RuRh2Al (P4/mmm)

RuRh2Al was built from RuIr2Al (P4/mmm; itself made from IrAl by substitution) by replacing Ir by Rh.

Structure relaxed by r2SCAN in our DFT code. Relaxed separately: PBEsol (our DFT code).

Computing times, on virtual CPUs of a shared Intel Xeon (Granite Rapids) server
Method | k-points | One run
r2SCAN (our DFT code) | 13×13×5 | 39 s on 1 CPU
r2SCAN (VASP) | 13×13×5 | not given
PBEsol (our DFT code) | 13×13×5 | 20 s on 1 CPU
r2SCAN+SOC (our DFT code) | 13×13×5 | 5.1 min on 1 CPU
One run is the wall time to compute the 4-atom cell from scratch, at fixed geometry with those k-points, plus any analysis of its bands, orbitals and charges, which differs between methods.

The plasma energy is the unscreened one, from the bands' slopes on the Fermi surface, which was sampled on a fine grid of its own, and not on the k-mesh. It is not the plasmon's energy, which is shifted by transitions between bands. Among metals that have been measured, Drude fits to optical data mostly come within 10% of such values for simple and noble metals. They are up to about 40% lower for transition metals and their compounds, and lower still for strongly correlated ones. The mean over directions is a root mean square. The product ρλ of resistivity and mean free path follows from the Fermi surface alone, which was sampled on a fine grid of its own, and not on the k-mesh. It assumes one mean free path λ for all electrons, and gives neither ρ nor λ by itself. The smaller it is, the less resistivity a thin film's or wire's surfaces add. As a guide to real films it is rough: among metals that have been measured, fits to resistivity against thickness match it for some, and are larger for most, at times tenfold. The mean over directions is a harmonic one.

data_RuRh2Al
_symmetry_space_group_name_H-M 'P4/mmm'
_symmetry_Int_Tables_number 123
_cell_length_a 2.75
_cell_length_b 2.75
_cell_length_c 7.152
_cell_angle_alpha 90
_cell_angle_beta 90
_cell_angle_gamma 90
loop_
_atom_site_label
_atom_site_fract_x
_atom_site_fract_y
_atom_site_fract_z
Al1 0 0 0
Ru1 0 0 0.5
Rh1 0.5 0.5 0.2408

Property | r2SCAN | PBEsol
Formation energy (eV/atom) | −0.425 | −0.393
Volume per atom (Å³) | 13.52 | 13.39
Drude plasma energy (mean over directions), in eV | 6.11 | 6.16
Resistivity times mean free path, ρλ (mean over directions), in 10⁻¹⁶ Ω m² | 6.14 | 6.13

It has no band gap in r2SCAN, and the states at the Fermi level are mainly Ru d and Rh d.

At 0 K, PBEsol finds an imaginary vibration in a supercell of 128 atoms, which may only come from too few k-points.